Relaxed structures: AgI

In AgI, one I atom in 18 was replaced by Se, Br or Te. All runs used one cell of 36 atoms, in which the atoms and the lattice relaxed.

Se substituting for I in AgI (P63mc), 1 in 18, relaxed in PBEsol (VASP):
{"group": "R3m", "cell": {"a": 13.576, "c": 22.28}, "sites": [["Ag", "3a", 0, 0, 0.223], ["Ag", "3a", 0, 0, 0.5555], ["Ag", "3a", 0, 0, 0.9017], ["Ag", "9b", 0.2007, 0.1003, 0.0537], ["Ag", "9b", 0.2212, 0.4424, 0.0554], ["Ag", "9b", 0.2215, 0.4431, 0.3898], ["Ag", "18c", 0, 0.3318, 0.8903], ["I", "3a", 0, 0, 0.348], ["I", "3a", 0, 0, 0.6806], ["I", "9b", 0.2178, 0.1089, 0.848], ["I", "9b", 0.2216, 0.4433, 0.181], ["I", "9b", 0.2221, 0.4442, 0.8465], ["I", "18c", 0.0043, 0.3349, 0.6819], ["Se", "3a", 0, 0, 0.0145]]}

Br substituting for I in AgI (P63mc), 1 in 18, relaxed in PBEsol (VASP):
{"group": "R3m", "cell": {"a": 13.643, "c": 22.285}, "sites": [["Ag", "3a", 0, 0, 0.2236], ["Ag", "3a", 0, 0, 0.5574], ["Ag", "3a", 0, 0, 0.8929], ["Ag", "9b", 0.2159, 0.108, 0.0541], ["Ag", "9b", 0.2218, 0.4436, 0.3907], ["Ag", "9b", 0.2221, 0.4442, 0.0565], ["Ag", "18c", 0.0017, 0.3346, 0.8894], ["Br", "3a", 0, 0, 0.0143], ["I", "3a", 0, 0, 0.3483], ["I", "3a", 0, 0, 0.6825], ["I", "9b", 0.2207, 0.1104, 0.1794], ["I", "9b", 0.2212, 0.1106, 0.8495], ["I", "9b", 0.222, 0.111, 0.515], ["I", "18c", 0.0012, 0.3343, 0.6814]]}

Te substituting for I in AgI (P63mc), 1 in 18, spin-polarized, relaxed in PBEsol (VASP):
{"group": "R3m", "cell": {"a": 13.625, "c": 22.368}, "sites": [["Ag", "3a", 0, 0, 0.2229], ["Ag", "3a", 0, 0, 0.5549], ["Ag", "3a", 0, 0, 0.8962], ["Ag", "9b", 0.2111, 0.1055, 0.0566], ["Ag", "9b", 0.2215, 0.4429, 0.0554], ["Ag", "9b", 0.2219, 0.4438, 0.3889], ["Ag", "18c", 0.0023, 0.334, 0.557], ["I", "3a", 0, 0, 0.3481], ["I", "3a", 0, 0, 0.6798], ["I", "9b", 0.22, 0.11, 0.8466], ["I", "9b", 0.2215, 0.4431, 0.8488], ["I", "9b", 0.2217, 0.4435, 0.1807], ["I", "18c", 0.0023, 0.3338, 0.6816], ["Te", "3a", 0, 0, 0.0149]]}
